Relaxed structures from a DFT study of interstitial N in YOF (R-3m)

They can include metastable forms and reference structures, such as a clean host or a free molecule. Learned potentials proposed many of the starting structures, and made any amorphous part.

A periodic cell (F22NO22Y22, charge +3), relaxed in DD-RSH-CAM:
67
Lattice="7.5924 -6.5752 0 -7.5924 -2.1917 6.2998 -1.8981 -7.6711 -6.2998" pbc="T T T"
F 1.855 -11.949 -5.532
F 0.014 -8.722 -5.543
Y 3.827 -13.14 -4.577
Y -1.839 -9.801 -4.604
Y 1.863 -9.876 -4.474
O -0.02 -10.971 -4.002
O 3.795 -10.951 -3.978
O 2.015 -7.674 -3.962
O -1.884 -7.621 -4.035
O -1.895 -9.828 -2.363
O -0.029 -13.189 -2.349
O 1.862 -9.876 -2.269
O 5.765 -9.908 -2.318
O -3.805 -6.568 -2.307
O 0.023 -6.591 -2.327
Y -3.773 -10.919 -1.915
Y -0.054 -10.996 -1.772
Y 3.802 -10.991 -1.774
Y -5.719 -7.65 -1.83
Y -1.9 -7.647 -1.798
Y 0.067 -4.419 -1.81
Y 1.759 -7.76 -1.685
Y 5.884 -7.834 -1.696
F -3.853 -8.842 -0.858
F -1.906 -12.073 -0.799
F 3.814 -8.688 -0.804
F 2.07 -5.492 -0.823
F 0.121 -2.233 -0.766
F 1.838 -12.046 -0.719
F -7.498 -8.757 -0.689
F -0.021 -8.762 -0.704
F -1.866 -5.446 -0.723
F -5.778 -11.889 -0.64
F -3.795 -11.106 0.539
F -1.991 -7.702 0.568
F 1.868 -7.631 0.629
F 5.762 -7.649 0.585
F 0.089 -4.434 0.599
F -1.863 -14.232 0.66
F -0.078 -10.955 0.685
F -5.477 -7.587 0.749
F -3.814 -4.653 0.834
Y -3.846 -9.093 1.288
Y -5.866 -5.357 1.61
Y -1.748 -5.374 1.602
Y -1.912 -12.124 1.709
Y -7.577 -8.769 1.705
Y -0.075 -8.738 1.712
Y 3.786 -8.72 1.669
Y 1.89 -5.493 1.739
O -1.851 -3.251 2.148
O 1.837 -9.798 2.199
O 3.812 -6.563 2.223
O -2.006 -9.914 2.256
O -7.575 -6.584 2.255
O -0.039 -6.569 2.266
O -3.411 -7.072 2.528
N -2.775 -7.833 3.264
O -3.518 -8.545 3.946
O -5.564 -5.446 3.857
O -2.007 -5.4 3.926
O -3.798 -2.183 3.865
O -0.005 -8.772 3.99
Y -0.057 -6.557 4.534
Y -5.669 -3.202 4.465
Y -3.834 -6.215 4.91
F -1.954 -7.517 5.676

A periodic cell (F22NO22Y22, charge +2, net moment 1 μB), relaxed in DD-RSH-CAM:
67
Lattice="7.5924 -6.5752 0 -7.5924 -2.1917 6.2998 -1.8981 -7.6711 -6.2998" pbc="T T T"
F -0.09 -8.785 -5.659
F 2.082 -11.965 -5.434
Y 3.804 -13.254 -4.558
Y -1.945 -9.863 -4.565
Y 1.772 -9.797 -4.606
O -0.044 -10.939 -4.055
O 1.856 -7.693 -4.015
O -1.895 -7.648 -3.991
O 3.912 -10.665 -3.847
N 4.246 -9.567 -3.165
O 5.366 -9.82 -2.487
O 0.021 -13.138 -2.322
O 1.834 -9.952 -2.278
O -5.737 -9.871 -2.279
O -1.938 -9.837 -2.328
O 0.041 -6.567 -2.277
O -3.843 -6.531 -2.32
Y -3.834 -10.929 -1.761
Y -0.05 -10.936 -1.813
Y 1.93 -7.736 -1.757
Y -5.722 -7.705 -1.732
Y -1.893 -7.665 -1.732
Y 0.118 -4.463 -1.682
Y 3.592 -11.104 -1.443
F -0.195 -2.297 -0.872
F -1.847 -12.026 -0.761
F -1.925 -5.341 -0.751
F -5.722 -12.059 -0.664
F -3.809 -8.728 -0.701
F -0.023 -8.746 -0.722
F 1.971 -5.437 -0.651
F 1.864 -12.15 -0.607
F 3.8 -8.839 -0.618
F -7.617 -8.712 -0.644
F -3.749 -10.963 0.614
F 0.076 -10.927 0.603
F -1.987 -14.143 0.73
F 1.903 -7.664 0.667
F -1.898 -7.591 0.651
F 5.725 -7.623 0.683
F 0.005 -4.385 0.671
F -5.702 -7.69 0.772
F -3.844 -4.451 0.763
Y -1.679 -11.919 1.44
Y -3.787 -8.786 1.735
Y 0.046 -8.703 1.715
Y 1.917 -5.479 1.743
Y 3.766 -8.77 1.757
Y -7.598 -8.738 1.759
Y -5.669 -5.515 1.82
Y -1.877 -5.486 1.768
O -1.788 -9.812 2.243
O 1.883 -9.877 2.31
O -3.769 -6.595 2.331
O 3.81 -6.606 2.294
O -7.626 -6.507 2.345
O 0.026 -6.545 2.297
O -1.929 -3.28 2.275
O -3.793 -8.774 3.995
O 0.011 -8.721 4.014
O -5.67 -5.498 4.042
O -1.881 -5.456 4.013
Y -1.886 -9.73 4.538
Y 0.022 -6.557 4.537
Y -3.759 -6.567 4.558
Y -5.715 -3.284 4.552
F -1.909 -7.672 5.599

A periodic cell (F22NO22Y22, charge +1), relaxed in DD-RSH-CAM:
67
Lattice="7.5924 -6.5752 0 -7.5924 -2.1917 6.2998 -1.8981 -7.6711 -6.2998" pbc="T T T"
F -0.064 -8.787 -5.642
F 2.044 -11.979 -5.47
Y -1.931 -9.861 -4.568
Y 1.818 -9.815 -4.565
Y 3.812 -13.216 -4.534
O -0.036 -10.945 -4.04
O 1.864 -7.682 -4.017
O -1.892 -7.649 -3.99
O 3.934 -10.823 -3.863
N 4.288 -9.619 -3.148
O 5.515 -9.906 -2.447
O 0.002 -13.144 -2.31
O -5.719 -9.861 -2.286
O 1.788 -9.915 -2.282
O -1.929 -9.844 -2.321
O -3.829 -6.562 -2.301
O 0.033 -6.563 -2.285
Y -0.051 -10.951 -1.775
Y -3.825 -10.938 -1.754
Y 1.919 -7.719 -1.756
Y 5.691 -7.572 -1.773
Y -5.713 -7.682 -1.729
Y -1.9 -7.658 -1.727
Y 0.061 -4.433 -1.731
Y 3.645 -11.02 -1.54
F -0.153 -2.261 -0.826
F -5.725 -12.058 -0.675
F -1.88 -12.029 -0.73
F -3.801 -8.751 -0.693
F -7.601 -8.736 -0.662
F -0.034 -8.738 -0.693
F -1.912 -5.402 -0.725
F 1.948 -5.422 -0.664
F 1.871 -12.092 -0.649
F 3.814 -8.797 -0.62
F -3.784 -10.966 0.625
F 0.03 -10.933 0.644
F -1.953 -14.198 0.694
F -5.69 -7.676 0.726
F -1.91 -7.598 0.663
F 1.903 -7.65 0.671
F 5.725 -7.62 0.7
F -3.83 -4.418 0.731
F -0.006 -4.378 0.67
Y -1.775 -11.935 1.539
Y -3.785 -8.779 1.737
Y -7.602 -8.736 1.741
Y 0.037 -8.712 1.719
Y -1.893 -5.477 1.75
Y 1.907 -5.468 1.743
Y 3.782 -8.758 1.75
Y -5.681 -5.489 1.775
O 1.894 -9.856 2.303
O -1.801 -9.771 2.261
O -3.789 -6.582 2.321
O 3.804 -6.586 2.297
O -7.593 -6.54 2.309
O 0.012 -6.545 2.296
O -1.921 -3.275 2.28
O -3.803 -8.765 3.994
O 0.011 -8.728 4.021
O -5.694 -5.486 4.015
O -1.895 -5.459 4.004
Y -3.78 -6.558 4.556
Y 0.004 -6.56 4.55
Y -5.71 -3.281 4.551
F -1.923 -7.676 5.586

A periodic cell (F22NO22Y22, net moment 1 μB), relaxed in DD-RSH-CAM:
67
Lattice="7.5924 -6.5752 0 -7.5924 -2.1917 6.2998 -1.8981 -7.6711 -6.2998" pbc="T T T"
F -0.035 -8.813 -5.599
Y 3.804 -13.209 -4.563
Y -1.925 -9.933 -4.585
Y 1.892 -9.881 -4.582
O 0.041 -10.983 -4.025
O 3.778 -11.008 -4.015
O -1.913 -7.72 -4.018
O 1.883 -7.708 -4.02
O -1.921 -9.933 -2.339
O 1.886 -9.896 -2.31
O 5.672 -9.903 -2.324
O -3.803 -6.622 -2.306
O -0.021 -6.619 -2.311
O 0.069 -13.227 -2.249
Y -3.847 -11.017 -1.779
Y -0.008 -11.019 -1.786
Y 3.774 -10.998 -1.764
Y -1.919 -7.731 -1.761
Y 1.887 -7.714 -1.756
Y 5.681 -7.685 -1.772
Y -0.038 -4.418 -1.779
Y -5.691 -7.725 -1.738
F -0.03 -2.054 -0.807
F -5.769 -12.06 -0.693
F -1.929 -12.105 -0.721
F 1.901 -12.073 -0.683
F -7.663 -8.839 -0.675
F -3.826 -8.849 -0.729
F -0.031 -8.816 -0.719
F 3.803 -8.802 -0.733
F -1.951 -5.524 -0.688
F 1.891 -5.534 -0.682
F -0.033 -4.19 0.437
F -1.978 -7.755 0.637
F 1.916 -7.754 0.633
F -1.936 -14.279 0.662
F -3.815 -11.013 0.674
F -0.046 -10.994 0.661
F -5.724 -7.737 0.653
F 5.677 -7.729 0.683
F -3.853 -4.4 0.677
F 3.813 -4.42 0.658
Y -1.936 -12.101 1.735
Y -0.036 -8.874 1.67
Y -7.61 -8.832 1.729
Y -3.821 -8.81 1.716
Y 3.752 -8.791 1.716
Y -5.761 -5.531 1.717
Y -2.086 -5.464 1.701
Y 2.031 -5.466 1.705
N -0.027 -6.564 2.126
O -7.635 -6.63 2.245
O -1.916 -9.917 2.271
O 1.837 -9.918 2.268
O -3.888 -6.622 2.268
O 3.824 -6.615 2.279
O -1.986 -3.307 2.282
O -0.029 -5.308 2.541
O -0.035 -8.686 3.899
O -3.815 -8.802 3.972
O -2.029 -5.556 4.047
O -5.747 -5.518 3.98
O -3.852 -2.227 3.977
Y -3.864 -6.618 4.547
Y -5.746 -3.305 4.523
Y -0.031 -6.574 4.649
F -1.893 -7.748 5.618

A periodic cell (F22NO22Y22, charge -1), relaxed in DD-RSH-CAM:
67
Lattice="7.5924 -6.5752 0 -7.5924 -2.1917 6.2998 -1.8981 -7.6711 -6.2998" pbc="T T T"
F -0.058 -8.787 -5.62
Y 3.787 -13.207 -4.588
Y -1.926 -9.964 -4.579
Y 1.885 -9.889 -4.592
O 0.038 -10.953 -4.041
O 3.774 -11 -4.027
O -1.926 -7.733 -4.023
O 1.872 -7.712 -4.032
O -1.918 -9.928 -2.33
O 1.886 -9.9 -2.312
O 5.672 -9.906 -2.341
O -3.801 -6.618 -2.325
O -0.028 -6.614 -2.34
O 0.147 -13.197 -2.234
Y -3.833 -11.037 -1.795
Y -0.016 -11.034 -1.79
Y 3.776 -11.002 -1.771
Y -5.681 -7.735 -1.755
Y -1.916 -7.733 -1.773
Y 1.87 -7.718 -1.766
Y 5.681 -7.697 -1.767
Y -0.036 -4.42 -1.783
F -0.033 -2.155 -0.77
F -5.792 -12.06 -0.659
F -1.924 -12.111 -0.707
F 1.938 -12.06 -0.663
F -7.644 -8.821 -0.708
F -3.816 -8.841 -0.73
F -0.03 -8.794 -0.726
F 3.797 -8.818 -0.735
F -1.945 -5.534 -0.719
F 1.867 -5.537 -0.709
F -0.043 -4.284 0.466
F -5.726 -7.738 0.646
F -1.978 -7.739 0.638
F 1.919 -7.74 0.626
F -1.932 -14.296 0.679
F -3.812 -11.006 0.661
F -0.038 -10.981 0.653
F 5.68 -7.716 0.651
F -3.818 -4.402 0.679
F 3.788 -4.433 0.656
Y -1.923 -12.087 1.708
Y -7.629 -8.823 1.702
Y -3.822 -8.802 1.713
Y -0.033 -8.773 1.73
Y 3.754 -8.792 1.716
Y -5.736 -5.51 1.709
Y -1.967 -5.475 1.719
Y 1.918 -5.479 1.726
O -7.623 -6.615 2.238
N -0.024 -6.586 2.237
O -1.927 -9.9 2.272
O 1.854 -9.898 2.27
O -3.872 -6.629 2.258
O 3.809 -6.625 2.265
O -1.979 -3.279 2.268
O -0.027 -5.216 2.731
O -3.831 -8.817 3.972
O -0.035 -8.8 3.968
O -5.748 -5.515 3.971
O -3.839 -2.246 3.981
O -2.101 -5.531 4.061
Y -3.871 -6.627 4.539
Y -0.03 -6.557 4.518
Y -5.746 -3.314 4.535
F -1.915 -7.732 5.59

A periodic cell (F22NO22Y22, charge -2, net moment 1 μB), relaxed in DD-RSH-CAM:
67
Lattice="7.5924 -6.5752 0 -7.5924 -2.1917 6.2998 -1.8981 -7.6711 -6.2998" pbc="T T T"
F 1.935 -12.018 -5.552
F 0.011 -8.813 -5.516
Y 3.831 -13.121 -4.481
Y -1.873 -9.873 -4.511
Y 1.889 -9.865 -4.5
O 2.015 -14.193 -3.986
O 1.91 -7.661 -3.954
O 0.017 -10.989 -3.934
O 3.778 -10.929 -3.897
O -1.878 -7.663 -3.945
O -5.543 -9.94 -2.274
O -1.869 -9.848 -2.252
O 0.019 -13.075 -2.179
O 5.709 -9.88 -2.228
O 1.893 -9.84 -2.234
O -3.759 -6.566 -2.211
O 0.016 -6.558 -2.192
Y -3.734 -10.995 -1.684
Y 3.791 -10.971 -1.664
Y 0.015 -10.946 -1.663
Y -5.757 -7.781 -1.681
Y -1.886 -7.659 -1.683
Y 1.896 -7.652 -1.698
Y 5.673 -7.695 -1.68
Y 0.037 -4.371 -1.671
F -5.697 -12.041 -0.625
F -1.875 -12.015 -0.61
F 1.922 -12.014 -0.614
F -3.769 -8.793 -0.623
F -0.005 -8.765 -0.629
F 3.806 -8.779 -0.643
F -1.885 -5.476 -0.608
F 1.938 -5.479 -0.595
F 0.027 -2.174 -0.647
N -7.578 -8.793 -0.548
F 1.913 -7.69 0.643
F -1.899 -7.69 0.738
F 5.719 -7.714 0.74
F -3.762 -4.375 0.746
F 0.036 -4.357 0.717
F -2.002 -14.147 0.806
F -3.802 -10.982 0.752
F -0.006 -10.947 0.755
F -5.55 -7.602 0.799
Y -7.582 -8.745 1.74
Y -1.895 -12.046 1.807
Y -3.775 -8.757 1.801
Y 0.063 -8.742 1.828
Y 3.77 -8.739 1.835
Y -5.669 -5.511 1.817
Y -1.895 -5.46 1.812
Y 1.917 -5.565 1.871
O 1.916 -9.975 2.309
O -1.92 -9.879 2.338
O -0.073 -6.52 2.308
O -1.846 -3.301 2.34
O -7.587 -6.569 2.352
O -3.746 -6.568 2.389
F 1.92 -7.683 3.095
O -0.121 -8.837 4.018
O -3.798 -8.762 4.064
O -5.674 -5.517 4.07
O -1.879 -5.488 4.099
Y 0.096 -6.679 4.615
Y -3.775 -6.552 4.64
Y -5.678 -3.14 4.569
F -1.887 -7.705 5.693

A periodic cell (F22NO22Y22, charge -3), relaxed in DD-RSH-CAM:
67
Lattice="7.5924 -6.5752 0 -7.5924 -2.1917 6.2998 -1.8981 -7.6711 -6.2998" pbc="T T T"
F 1.928 -12.012 -5.552
F 0.005 -8.914 -5.475
Y 3.824 -13.13 -4.464
Y -1.876 -9.877 -4.511
Y 1.888 -9.869 -4.496
O 2.009 -14.192 -3.997
O -1.885 -7.677 -3.967
O 1.921 -7.67 -3.977
O 0.017 -10.977 -3.931
O 3.776 -10.922 -3.896
O -5.548 -9.94 -2.268
O -1.874 -9.846 -2.252
O 0.017 -13.019 -2.246
O 5.711 -9.881 -2.233
O 1.895 -9.835 -2.231
O 0.015 -6.566 -2.181
O -3.722 -6.537 -2.216
Y -3.744 -10.99 -1.686
Y 3.796 -10.973 -1.662
Y 0.013 -10.934 -1.672
Y 5.678 -7.689 -1.677
Y -1.883 -7.649 -1.698
Y 1.885 -7.645 -1.716
Y 0.041 -4.391 -1.691
Y -5.87 -7.793 -1.615
F -5.69 -12.035 -0.606
F -1.857 -12.018 -0.608
F 1.908 -12.017 -0.613
N -7.579 -8.775 -0.581
F -3.767 -8.793 -0.615
F -0.009 -8.769 -0.628
F 3.812 -8.784 -0.646
F -1.877 -5.462 -0.596
F 1.944 -5.492 -0.597
F 0.01 -2.184 -0.641
F 1.914 -7.701 0.621
F -3.782 -10.985 0.747
F -1.903 -7.689 0.732
F 5.712 -7.717 0.736
F -3.768 -4.384 0.747
F 0.049 -4.356 0.716
F -2.027 -14.145 0.811
F -0.006 -10.941 0.759
F -5.534 -7.596 0.809
Y -7.582 -8.767 1.597
Y -1.889 -12.048 1.809
Y -3.768 -8.758 1.794
Y 0.081 -8.736 1.85
Y -5.669 -5.501 1.841
Y -1.887 -5.464 1.831
Y 3.754 -8.733 1.855
Y 1.916 -5.555 1.86
O 1.916 -9.974 2.318
O -1.916 -9.878 2.342
O -7.591 -6.568 2.336
O -0.071 -6.521 2.294
O -1.851 -3.298 2.337
O -3.738 -6.575 2.389
F 1.915 -7.673 3.053
O -0.12 -8.837 4.029
O -3.799 -8.767 4.057
O -5.67 -5.561 4.075
O -1.904 -5.461 4.099
Y -3.762 -6.552 4.638
Y 0.203 -6.689 4.677
Y -5.679 -3.075 4.677
F -1.905 -7.711 5.699

A periodic cell (F22NO22Y22, net moment 1 μB), relaxed in HSE06:
67
Lattice="7.5924 -6.5752 0 -7.5924 -2.1917 6.2998 -1.8981 -7.6711 -6.2998" pbc="T T T"
F -0.06 -8.781 -5.63
Y 3.762 -13.241 -4.626
Y -1.963 -9.912 -4.584
Y 1.717 -9.853 -4.603
N 3.769 -10.943 -4.138
O -0.089 -11.004 -4.034
O -1.957 -7.722 -4.032
O 1.812 -7.69 -4.025
O 3.768 -9.665 -3.726
O -3.83 -6.507 -2.393
O -0.025 -13.187 -2.327
O -1.954 -9.899 -2.321
O 1.77 -9.941 -2.251
O -0.049 -6.614 -2.321
O 5.762 -9.942 -2.247
Y -3.835 -10.996 -1.782
Y -0.069 -11.004 -1.758
Y -5.716 -7.685 -1.772
Y -1.941 -7.69 -1.776
Y 1.85 -7.732 -1.782
Y 5.688 -7.735 -1.789
Y 3.766 -10.965 -1.653
Y 0.007 -4.44 -1.739
F -3.827 -8.653 -0.796
F -5.747 -12.1 -0.695
F -1.912 -12.108 -0.686
F 1.897 -12.13 -0.684
F -7.593 -8.801 -0.728
F -0.073 -8.78 -0.693
F 3.767 -8.811 -0.715
F -1.959 -5.55 -0.679
F 1.879 -5.557 -0.722
F 0.002 -2.214 -0.685
F -3.833 -10.808 0.454
F -1.894 -14.313 0.639
F 3.731 -4.449 0.642
F 0.02 -10.996 0.654
F -5.714 -7.73 0.677
F -1.933 -7.718 0.691
F 1.88 -7.721 0.669
F 5.65 -7.704 0.659
F -3.83 -4.42 0.663
F -0.03 -4.448 0.652
Y -1.772 -12.048 1.702
Y -7.638 -8.788 1.718
Y -3.822 -8.84 1.713
Y -0.007 -8.785 1.716
Y 3.756 -8.809 1.733
Y -5.686 -5.54 1.736
Y -1.915 -5.543 1.728
Y 1.873 -5.519 1.716
O -1.942 -3.338 2.241
O -1.86 -9.887 2.266
O 1.879 -9.912 2.279
O -7.566 -6.615 2.279
O -3.811 -6.628 2.276
O -0.016 -6.611 2.276
O 3.778 -6.623 2.27
O -3.818 -8.841 3.961
O -0.013 -8.801 3.988
O -5.7 -5.525 3.992
O -1.921 -5.521 3.986
O -3.82 -2.227 3.977
Y -3.816 -6.637 4.533
Y -0.017 -6.619 4.54
Y -5.718 -3.327 4.531
F -1.928 -7.718 5.58

A periodic cell (F22NO22Y22, charge +3), relaxed in r2SCAN:
67
Lattice="7.5924 -6.5752 0 -7.5924 -2.1917 6.2998 -1.8981 -7.6711 -6.2998" pbc="T T T"
F 0.037 -8.73 -5.589
F 1.888 -11.978 -5.512
Y 3.829 -13.152 -4.574
Y -1.837 -9.821 -4.616
Y 1.873 -9.87 -4.48
O -0.004 -10.965 -4.01
O 3.804 -10.947 -3.984
O 2.009 -7.659 -3.98
O -1.867 -7.635 -4.037
O -1.893 -9.842 -2.352
O -0.031 -13.18 -2.338
O 1.874 -9.86 -2.26
O 5.765 -9.878 -2.31
O -3.797 -6.565 -2.302
O 0.036 -6.582 -2.329
Y -3.767 -10.939 -1.899
Y -0.043 -10.985 -1.756
Y -5.714 -7.649 -1.813
Y -1.889 -7.649 -1.797
Y 0.066 -4.407 -1.791
Y 3.809 -10.976 -1.746
Y 5.857 -7.782 -1.693
Y 1.793 -7.729 -1.695
F -3.837 -8.831 -0.868
F -1.92 -12.072 -0.764
F 3.82 -8.664 -0.792
F 2.058 -5.502 -0.772
F 1.846 -12.041 -0.723
F -7.516 -8.752 -0.697
F -0.031 -8.752 -0.698
F -1.849 -5.452 -0.732
F 0.119 -2.224 -0.748
F -5.738 -11.901 -0.638
F -1.874 -14.246 0.647
F -3.791 -11.107 0.552
F -1.999 -7.679 0.593
F 1.873 -7.653 0.645
F 5.757 -7.661 0.617
F 0.097 -4.419 0.604
F -0.074 -10.947 0.679
F -5.514 -7.595 0.698
F -3.806 -4.601 0.766
Y -3.845 -9.073 1.284
Y -5.833 -5.385 1.628
Y -1.76 -5.407 1.604
Y -1.906 -12.123 1.699
Y -7.573 -8.765 1.686
Y -0.052 -8.735 1.698
Y 3.792 -8.74 1.663
Y 1.901 -5.496 1.732
O 1.847 -9.822 2.208
O -7.574 -6.581 2.247
O 3.817 -6.572 2.232
O -1.85 -3.277 2.157
O -2.016 -9.879 2.267
O -0.026 -6.57 2.261
O -3.542 -6.992 2.463
N -2.844 -7.795 3.208
O -3.637 -8.551 3.908
O -5.559 -5.467 3.882
O -2.002 -5.44 3.931
O -3.79 -2.197 3.89
O 0 -8.768 3.99
Y -0.04 -6.571 4.544
Y -5.669 -3.212 4.494
Y -3.819 -6.251 4.919
F -1.97 -7.599 5.646

A periodic cell (F22NO22Y22, net moment 1 μB), relaxed in DD-RSH-CAM:
67
Lattice="7.5924 -6.5752 0 -7.5924 -2.1917 6.2998 -1.8981 -7.6711 -6.2998" pbc="T T T"
F -0.057 -8.784 -5.623
Y 3.76 -13.258 -4.629
Y -1.965 -9.914 -4.583
Y 1.71 -9.848 -4.599
N 3.769 -10.947 -4.174
O -0.092 -11.006 -4.032
O -1.96 -7.726 -4.032
O 1.81 -7.691 -4.018
O 3.767 -9.692 -3.759
O -3.831 -6.495 -2.401
O -0.019 -13.185 -2.328
O -1.951 -9.902 -2.32
O 1.768 -9.94 -2.252
O -0.056 -6.611 -2.323
O 5.763 -9.94 -2.249
Y -3.834 -10.993 -1.779
Y -0.067 -11.001 -1.753
Y -5.708 -7.685 -1.772
Y -1.95 -7.688 -1.777
Y 1.848 -7.73 -1.779
Y 5.686 -7.732 -1.786
Y 3.765 -10.958 -1.65
Y 0.003 -4.438 -1.738
F -3.827 -8.629 -0.807
F -5.747 -12.099 -0.688
F -1.905 -12.109 -0.682
F 1.903 -12.132 -0.682
F -7.585 -8.802 -0.733
F -0.074 -8.773 -0.693
F 3.765 -8.817 -0.721
F -1.968 -5.551 -0.675
F 1.869 -5.562 -0.729
F 0.003 -2.211 -0.683
F -3.829 -10.765 0.437
F -1.88 -14.329 0.633
F 3.716 -4.468 0.637
F 0.017 -10.996 0.658
F -5.712 -7.729 0.683
F -1.933 -7.717 0.7
F 1.88 -7.725 0.674
F 5.648 -7.706 0.661
F -3.834 -4.416 0.662
F -0.03 -4.45 0.653
Y -1.765 -12.041 1.705
Y -7.636 -8.791 1.716
Y -3.823 -8.837 1.715
Y -0.006 -8.785 1.718
Y 3.758 -8.813 1.735
Y -5.686 -5.538 1.736
Y -1.916 -5.544 1.729
Y 1.873 -5.522 1.716
O -1.94 -3.343 2.245
O -1.857 -9.887 2.275
O 1.88 -9.912 2.284
O -7.564 -6.615 2.279
O -3.811 -6.624 2.282
O -0.016 -6.612 2.28
O 3.779 -6.63 2.271
O -3.819 -8.837 3.961
O -0.012 -8.8 3.99
O -5.701 -5.526 3.994
O -1.919 -5.523 3.989
O -3.819 -2.232 3.976
Y -3.818 -6.635 4.538
Y -0.011 -6.619 4.543
Y -5.716 -3.327 4.535
F -1.929 -7.72 5.581

A periodic cell (F22NO22Y22, charge +2, atomic moments summing to 0.8 μB), relaxed in r2SCAN:
67
Lattice="7.5924 -6.5752 0 -7.5924 -2.1917 6.2998 -1.8981 -7.6711 -6.2998" pbc="T T T"
F 0.019 -8.752 -5.58
F 1.897 -11.996 -5.527
Y -1.854 -9.834 -4.579
Y 3.826 -13.164 -4.549
Y 1.884 -9.879 -4.481
O 0.001 -10.97 -3.987
O 3.801 -10.963 -3.968
O 1.971 -7.684 -3.967
O -1.871 -7.649 -4.011
O -5.691 -9.863 -2.351
O -0.019 -13.176 -2.295
O 5.742 -9.9 -2.264
O -1.88 -9.845 -2.312
O -3.789 -6.579 -2.273
O 0.027 -6.581 -2.292
O 1.886 -9.867 -2.24
Y -3.767 -10.926 -1.819
Y -5.71 -7.659 -1.764
Y -1.886 -7.658 -1.759
Y -0.024 -10.987 -1.724
Y 3.81 -10.981 -1.724
Y 1.814 -7.716 -1.689
Y 5.807 -7.748 -1.714
Y 0.043 -4.4 -1.739
F -3.814 -8.814 -0.775
F 3.809 -8.632 -0.781
F -1.889 -12.056 -0.701
F 1.884 -12.061 -0.68
F -7.555 -8.764 -0.674
F -0.008 -8.759 -0.682
F -1.864 -5.472 -0.671
F 2.019 -5.506 -0.713
F 0.062 -2.196 -0.712
F -5.728 -11.944 -0.622
F -3.796 -11.071 0.61
F -1.957 -7.694 0.631
F -1.886 -14.261 0.673
F 0 -10.972 0.695
F -5.585 -7.657 0.704
F 1.88 -7.674 0.677
F 5.736 -7.68 0.657
F 0.069 -4.395 0.653
F -3.8 -4.51 0.77
Y -3.806 -9.026 1.429
Y -1.891 -12.126 1.731
Y -7.567 -8.775 1.72
Y -0.052 -8.759 1.736
Y 3.794 -8.751 1.712
Y -5.778 -5.426 1.705
Y -1.788 -5.421 1.686
Y 1.901 -5.496 1.762
O -1.859 -3.274 2.221
O -1.939 -9.965 2.276
O 1.864 -9.846 2.265
O -7.562 -6.59 2.289
O -0.011 -6.565 2.285
O 3.811 -6.572 2.267
O -3.682 -6.805 2.434
N -2.862 -7.671 3.141
O -3.673 -8.538 3.852
O -0.005 -8.762 4.009
O -5.621 -5.455 3.974
O -1.942 -5.399 4.006
Y -5.683 -3.229 4.544
Y -0.041 -6.566 4.568
Y -3.805 -6.319 4.865
F -1.957 -7.65 5.661

A periodic cell (F22NO22Y22, atomic moments summing to 0.7 μB), relaxed in r2SCAN:
67
Lattice="7.5924 -6.5752 0 -7.5924 -2.1917 6.2998 -1.8981 -7.6711 -6.2998" pbc="T T T"
F -0.06 -8.782 -5.638
Y 3.763 -13.234 -4.633
Y -1.965 -9.91 -4.594
Y 1.719 -9.854 -4.613
N 3.77 -10.947 -4.126
O -0.089 -11.005 -4.039
O -1.952 -7.72 -4.037
O 1.817 -7.69 -4.032
O 3.769 -9.66 -3.719
O -3.829 -6.509 -2.382
O -0.026 -13.188 -2.321
O -5.719 -9.897 -2.318
O -1.952 -9.9 -2.316
O -0.045 -6.616 -2.315
O 1.772 -9.94 -2.247
O 5.761 -9.941 -2.242
Y -3.836 -10.994 -1.772
Y -0.069 -11.004 -1.75
Y -5.716 -7.687 -1.764
Y -1.941 -7.692 -1.768
Y 1.854 -7.735 -1.774
Y 5.685 -7.736 -1.782
Y 0.007 -4.441 -1.731
Y 3.766 -10.967 -1.64
F -3.827 -8.661 -0.788
F -5.749 -12.102 -0.693
F -1.913 -12.108 -0.682
F 1.895 -12.131 -0.68
F -7.594 -8.801 -0.723
F -0.073 -8.781 -0.688
F 3.768 -8.808 -0.707
F -1.956 -5.55 -0.676
F 1.88 -5.557 -0.717
F 0.002 -2.214 -0.681
F -3.835 -10.822 0.456
F -1.893 -14.31 0.633
F 0.02 -10.997 0.646
F -0.03 -4.447 0.646
F 3.731 -4.446 0.636
F -5.713 -7.728 0.671
F -1.934 -7.716 0.685
F 1.878 -7.719 0.663
F 5.651 -7.697 0.654
F -3.83 -4.42 0.656
Y -1.773 -12.049 1.692
Y -7.634 -8.791 1.71
Y -3.822 -8.842 1.704
Y -0.008 -8.785 1.706
Y 3.758 -8.805 1.723
Y -5.687 -5.539 1.727
Y -1.916 -5.542 1.719
Y 1.872 -5.521 1.707
O -1.942 -3.337 2.235
O -1.863 -9.886 2.259
O 1.879 -9.911 2.272
O -7.567 -6.617 2.275
O -3.812 -6.628 2.27
O -0.018 -6.611 2.27
O 3.775 -6.62 2.266
O -3.817 -8.838 3.966
O -0.016 -8.801 3.991
O -5.701 -5.524 3.997
O -1.922 -5.519 3.992
Y -3.817 -6.636 4.54
Y -0.018 -6.619 4.547
Y -5.719 -3.326 4.537
F -1.927 -7.717 5.585
